Crystal record: HgBe2S2Se (Imm2)

This crystal was derived from HgZn2S2Se (Imm2; itself made from ZnS by substitution) by replacing Zn by Be.

PBEsol: plane-wave DFT (VASP), gave the structure
HSE06@PBE: hybrid DFT (GPAW), at the PBEsol geometry
SevenNet-0+D3(BJ): machine-learned potential, relaxed for itself

Computing times, on virtual CPUs of a shared server
Method | k-points | One run
PBEsol (VASP) | 7×7×7 | not given
HSE06@PBE (GPAW) | 4×4×4 | 3 min on 2 CPUs
SevenNet-0+D3(BJ) | n/a | under 1 s on 1 CPU
One run is the wall time to compute the 6-atom cell from scratch, at fixed geometry with those k-points, plus any analysis of its bands, orbitals and charges, which differs between methods.

Spin-orbit coupling is left out of the properties listed below, though the crystal holds Hg. The formation energy's elemental references include the S8 molecule. In PBEsol, the valence edge lies off the points of symmetry and was only roughly located, which at times puts the hole mass 10% or more off.

The crystal is orthorhombic (Imm2). Its primitive cell in POSCAR format:
HgBe2S2Se
1.0
-3.6232 0 0
0 0 -5.3307
1.8116 -5.6004 -2.6654
S Be Se Hg
2 2 1 1
Direct
0.8076 0.4717 0.6152
0.1924 0.0869 0.3848
0.3212 0.672 0.6424
0.6788 0.3144 0.3576
0.5 0.6732 0
0 0.0317 0

Be has 3 S at 2.10 to 2.15 and 1 Se at 2.22 Å; Hg has 2 S at 2.53 and 2 Se at 2.63 Å.

Property | Method and value
Band gap (eV) | PBEsol gives 1.14, HSE06@PBE gives 2.11
Formation energy (eV/atom) | PBEsol gives −0.678, SevenNet-0+D3(BJ) gives −0.701
Volume per atom (Å³) | PBEsol gives 18.03, SevenNet-0+D3(BJ) gives 17.85
Bulk modulus (GPa) | SevenNet-0+D3(BJ) gives 63
Harmonic-mean electron mass (m_e) | PBEsol gives 0.470
Harmonic-mean hole mass (m_e) | PBEsol gives 0.71

In PBEsol the gap is nearly direct; the valence edge is mainly Se p; the conduction edge is mainly Hg s and S p.

At 0 K, SevenNet-0+D3(BJ) finds no imaginary vibration in a supercell of 48 atoms.